Relaxed structures: TaWMoP3

In TaWMoP3, one W atom in 4 was replaced by V, Cr or Hf. All runs used one cell of 24 atoms, in which the atoms and the lattice relaxed.

TaWMoP3 (R3), relaxed in HSE06:
{"group": "R3", "cell": {"a": 5.611, "c": 9.661}, "sites": [["Mo", "3a", 0, 0, 0.0005], ["P", "9b", 0.0007, 0.6706, 0.8334], ["Ta", "3a", 0, 0, 0.3334], ["W", "3a", 0, 0, 0.6661]]}

V substituting for W in TaWMoP3 (R3), 1 in 4, relaxed in r2SCAN:
{"group": "R3", "cell": {"a": 11.285, "c": 9.659}, "sites": [["Mo", "3a", 0, 0, 0.0005], ["Mo", "9b", 0.0005, 0.4998, 0.0009], ["P", "9b", 0.0005, 0.1629, 0.8315], ["P", "9b", 0.0017, 0.6682, 0.1667], ["P", "9b", 0.0017, 0.1687, 0.1668], ["P", "9b", 0.1662, 0.0019, 0.5018], ["Ta", "3a", 0, 0, 0.3335], ["Ta", "9b", 0.1667, 0.3342, 0.6661], ["V", "3a", 0, 0, 0.6663], ["W", "9b", 0.166, 0.3334, 0.9994]]}

V substituting for W in TaWMoP3 (R3), 1 in 4, relaxed in PBEsol:
{"group": "R3", "cell": {"a": 11.18, "c": 9.653}, "sites": [["Mo", "3a", 0, 0, 0.0007], ["Mo", "9b", 0.0007, 0.4999, 0.0012], ["P", "9b", 0.0003, 0.1624, 0.8311], ["P", "9b", 0.0018, 0.6682, 0.1667], ["P", "9b", 0.0019, 0.1687, 0.1668], ["P", "9b", 0.1661, 0.002, 0.5022], ["Ta", "3a", 0, 0, 0.3335], ["Ta", "9b", 0.1667, 0.3342, 0.6661], ["V", "3a", 0, 0, 0.666], ["W", "9b", 0.166, 0.3334, 0.9992]]}

V substituting for W in TaWMoP3 (R3), 1 in 4, relaxed in HSE06:
{"group": "R3", "cell": {"a": 11.197, "c": 9.644}, "sites": [["Mo", "3a", 0, 0, 0.0009], ["Mo", "9b", 0.0005, 0.4998, 0.0011], ["P", "9b", 0.0002, 0.1619, 0.831], ["P", "9b", 0.0021, 0.6683, 0.1667], ["P", "9b", 0.0021, 0.1689, 0.1668], ["P", "9b", 0.1661, 0.002, 0.5022], ["Ta", "3a", 0, 0, 0.3334], ["Ta", "9b", 0.1666, 0.3342, 0.6662], ["V", "3a", 0, 0, 0.6663], ["W", "9b", 0.1659, 0.3334, 0.9992]]}

Cr substituting for W in TaWMoP3 (R3), 1 in 4, relaxed in r2SCAN:
{"group": "R3", "cell": {"a": 11.27, "c": 9.636}, "sites": [["Cr", "3a", 0, 0, 0.667], ["Mo", "3a", 0, 0, 0.9995], ["Mo", "9b", 0.0013, 0.4997, 0.0012], ["P", "9b", 0.0001, 0.1616, 0.8298], ["P", "9b", 0.0003, 0.6651, 0.8333], ["P", "9b", 0.0011, 0.1679, 0.1671], ["P", "9b", 0.1657, 0.0029, 0.5032], ["Ta", "3a", 0, 0, 0.3346], ["Ta", "9b", 0.1662, 0.3342, 0.6656], ["W", "9b", 0.0009, 0.4991, 0.6662]]}

Cr substituting for W in TaWMoP3 (R3), 1 in 4, relaxed in PBEsol:
{"group": "R3", "cell": {"a": 11.169, "c": 9.625}, "sites": [["Cr", "3a", 0, 0, 0.6664], ["Mo", "3a", 0, 0, 0.9995], ["Mo", "9b", 0.0018, 0.5001, 0.0015], ["P", "9b", 0.0003, 0.6649, 0.8333], ["P", "9b", 0.0012, 0.1679, 0.1669], ["P", "9b", 0.1615, 0.0002, 0.8293], ["P", "9b", 0.1657, 0.0031, 0.5038], ["Ta", "3a", 0, 0, 0.3346], ["Ta", "9b", 0.1663, 0.3342, 0.6656], ["W", "9b", 0.0008, 0.4992, 0.666]]}

Cr substituting for W in TaWMoP3 (R3), 1 in 4, relaxed in HSE06:
{"group": "R3", "cell": {"a": 11.176, "c": 9.627}, "sites": [["Cr", "3a", 0, 0, 0.6678], ["Mo", "3a", 0, 0, 0], ["Mo", "9b", 0.0008, 0.4989, 0.0011], ["P", "9b", 0, 0.6648, 0.8332], ["P", "9b", 0.0015, 0.1681, 0.1672], ["P", "9b", 0.1605, 0.0002, 0.8295], ["P", "9b", 0.1654, 0.0031, 0.5033], ["Ta", "3a", 0, 0, 0.3347], ["Ta", "9b", 0.1656, 0.334, 0.6656], ["W", "9b", 0.0012, 0.4988, 0.6659]]}

Hf substituting for W in TaWMoP3 (R3), 1 in 4, relaxed in r2SCAN:
{"group": "R3", "cell": {"a": 11.38, "c": 9.722}, "sites": [["Hf", "3a", 0, 0, 0.6655], ["Mo", "3a", 0, 0, 0.0017], ["Mo", "9b", 0.1669, 0.8325, 0.333], ["P", "9b", 0.0004, 0.1709, 0.4954], ["P", "9b", 0.0019, 0.1688, 0.8383], ["P", "9b", 0.002, 0.6674, 0.1669], ["P", "9b", 0.0025, 0.1694, 0.1665], ["Ta", "3a", 0, 0, 0.3324], ["Ta", "9b", 0.1665, 0.8323, 0.6675], ["W", "9b", 0.167, 0.8319, 0.9994]]}

Hf substituting for W in TaWMoP3 (R3), 1 in 4, relaxed in PBEsol:
{"group": "R3", "cell": {"a": 11.269, "c": 9.718}, "sites": [["Hf", "3a", 0, 0, 0.6652], ["Mo", "3a", 0, 0, 0.0018], ["Mo", "9b", 0.1669, 0.8326, 0.3331], ["P", "9b", 0.0003, 0.1707, 0.4958], ["P", "9b", 0.0016, 0.1682, 0.8377], ["P", "9b", 0.0021, 0.6673, 0.1669], ["P", "9b", 0.0027, 0.1693, 0.1665], ["Ta", "3a", 0, 0, 0.3326], ["Ta", "9b", 0.1667, 0.8324, 0.6676], ["W", "9b", 0.1669, 0.832, 0.9992]]}

Hf substituting for W in TaWMoP3 (R3), 1 in 4, relaxed in HSE06:
{"group": "R3", "cell": {"a": 11.303, "c": 9.707}, "sites": [["Hf", "3a", 0, 0, 0.665], ["Mo", "3a", 0, 0, 0.0018], ["Mo", "9b", 0.167, 0.8325, 0.3329], ["P", "9b", 0.0007, 0.1717, 0.4952], ["P", "9b", 0.0019, 0.1686, 0.8385], ["P", "9b", 0.0026, 0.6675, 0.1669], ["P", "9b", 0.0031, 0.1696, 0.1664], ["Ta", "3a", 0, 0, 0.3327], ["Ta", "9b", 0.1666, 0.8322, 0.6676], ["W", "9b", 0.1672, 0.8318, 0.9992]]}
